Computed properties of AuInGeSe2S2 (P-4)

This crystal was modelled from AgInGeSe4 (I-4) by replacing Ag by Au, then making a 2 + 2 superlattice of Se and S (001) planes (on the ordered crystal's own axes).

Quantum ESPRESSO relaxed the cell in PBEsol, with GBRV 1.5 ultrasoft PBEsol pseudopotentials, cutoffs of 50 Ry for the orbitals and 400 Ry for the density, and Gaussian smearing of 0.02 eV. That geometry also served for the hybrid HSE06 (VASP). A copy was also relaxed with the machine-learned potential SevenNet-l3i5.

Computing times, on virtual CPUs of a shared Intel Xeon server
Method | k-points | One run
PBEsol (Quantum ESPRESSO) | 5×5×3 | 3.7 min on 8 CPUs
r2SCAN (VASP) | 5×5×3 | not given
MS0 (VASP) | 5×5×3 | not given
HSE06 (VASP) | 3×3×1 | not given
SevenNet-l3i5 | n/a | under 1 s on 1 CPU
One run is the wall time to compute the 14-atom cell from scratch, at fixed geometry with those k-points, plus any analysis of its bands, orbitals and charges, which differs between methods.

The formation energy's elemental references include the S8 molecule.

data_AuInGeSe2S2
_symmetry_space_group_name_H-M 'P-4'
_symmetry_Int_Tables_number 81
_cell_length_a 5.522
_cell_length_b 5.522
_cell_length_c 10.836
_cell_angle_alpha 90
_cell_angle_beta 90
_cell_angle_gamma 90
loop_
_atom_site_label
_atom_site_fract_x
_atom_site_fract_y
_atom_site_fract_z
Ge1 0.5 0 0.2417
S1 0.7032 0.255 0.1154
Se1 0.2255 0.2014 0.3765
Au1 0 0.5 0.2284
In1 0 0 0
In2 0.5 0.5 0.5

Ge has 2 S at 2.26 and 2 Se at 2.38 Å; Au has 2 S at 2.45 and 2 Se at 2.62 Å.

Property | Method and value
Band gap (eV) | PBEsol gives 0.65, HSE06 gives 1.65
Formation energy (eV/atom) | PBEsol gives −0.302, SevenNet-l3i5 gives −0.277
Volume per atom (Å³) | PBEsol gives 23.60, SevenNet-l3i5 gives 25.66

In PBEsol the gap is nearly direct in this ordered cell; the valence edge is mainly Se p and Au d.

At 0 K, SevenNet-l3i5 finds it unstable, with imaginary vibration at the zone centre (down to 46i cm⁻¹).